WZrTe4 (P21/m)

WZrTe4 was modelled from WMoTe4 (P21/m; itself made from MoTe2 by substitution) by replacing Mo by Zr.

Method
We optimised the atoms and lattice with plane-wave PBE+D3(BJ) in VASP, keeping the symmetry.

Computing times, on virtual CPUs of a shared server
Method | k-points | One run
PBE+D3(BJ) (VASP) | 5×9×3 | 2.4 min on 4 CPUs
One run is the wall time to compute the 12-atom cell from scratch, at fixed geometry with those k-points, plus any analysis of its bands, orbitals and charges, which differs between methods.

The density of states is a broadened average over interpolated bands, and can be 20% or more from the value at the Fermi level itself.

Structure
Monoclinic, P21/m (No. 11), with a = 6.408 Å, b = 3.623 Å, c = 13.864 Å, β = 97.8°
Zr 2e (0.748, 1/4, 0.5001)
Te 2e (0.606, 1/4, 0.1037), 2e (0.128, 3/4, 0.1476), 2e (0.459, 1/4, 0.6425), 2e (0.038, 1/4, 0.3605)
W 2e (0.181, 1/4, 0.0071)

Properties
Formation energy (eV/atom): PBE+D3(BJ) gives −0.426
Volume per atom (Å³): PBE+D3(BJ) gives 26.58
Density of states within 0.4 eV of E_F (states/eV per atom): PBE+D3(BJ) gives 0.39

It has no band gap in PBE+D3(BJ), and the states at the Fermi level are mainly Te p and Zr d. Local-orbital optB88-vdW in the program CP2K disagrees on the volume per atom, giving 29.77 Å³.